Computed properties of NaPH6 (R-3m)

NaPH6 was built from NaPF6 (R-3m; itself made from KAsF6 by substitution) by replacing F by H.

Structure relaxed by PBE in the program Quantum ESPRESSO. Also run on that structure: the hybrid HSE06 (VASP) and r2SCAN (GPAW). Relaxed separately: the machine-learned potential PET-MAD-S 1.6.

Computing times, on virtual CPUs of a shared server
Method | k-points | One run
PBE (Quantum ESPRESSO) | 6×6×6 | 34 s on 1 CPU
r2SCAN (GPAW) | 6×6×6 | not given
HSE06 (VASP) | 3×3×3 | not given
PET-MAD-S 1.6 | n/a | under 1 s on 1 CPU
One run is the wall time to compute the 8-atom cell from scratch, at fixed geometry with those k-points, plus any analysis of its bands, orbitals and charges, which differs between methods.

The HSE06 k-mesh misses a band edge, which was reached by a step of 0.21 eV along the PBE bands. The formation energy's elemental references include orthorhombic P. In PBE, the valence edge lies off the points of symmetry and was only roughly located, which at times puts the hole mass 10% or more off.

Band gap (eV): PBE gives 0.45, HSE06 gives 1.46, r2SCAN gives 0.85
Formation energy (eV/atom): PBE gives 0.082, PET-MAD-S 1.6 gives 0.096
Volume per atom (Å³): PBE gives 9.10, PET-MAD-S 1.6 gives 8.78
Bulk modulus (GPa): PET-MAD-S 1.6 gives 21
Harmonic-mean electron mass (m_e): PBE gives 0.411
Harmonic-mean hole mass (m_e): PBE gives 0.84
Shear modulus (GPa): PET-MAD-S 1.6 gives 9

In PBE the gap is indirect; the valence edge is mainly H s; the conduction edge is mainly Na s and P s. LDA in the program GPAW disagrees on the volume per atom, giving 7.86 Å³.

At 0 K, PBE finds it unstable, with imaginary vibration at the zone centre (down to 111i cm⁻¹). In PBE it is unstable against its elements.

The crystal is trigonal (R-3m). Its primitive cell in fractional coordinates:
a, b, c = 4.238, 4.238, 4.238 Å; α, β, γ = 99.25°, 99.25°, 99.25°
H 0.7465 0.0763 0.7465
H 0.0763 0.7465 0.7465
H 0.2535 0.2535 0.9237
H 0.9237 0.2535 0.2535
H 0.2535 0.9237 0.2535
H 0.7465 0.7465 0.0763
Na 0.5 0.5 0.5
P 0 0 0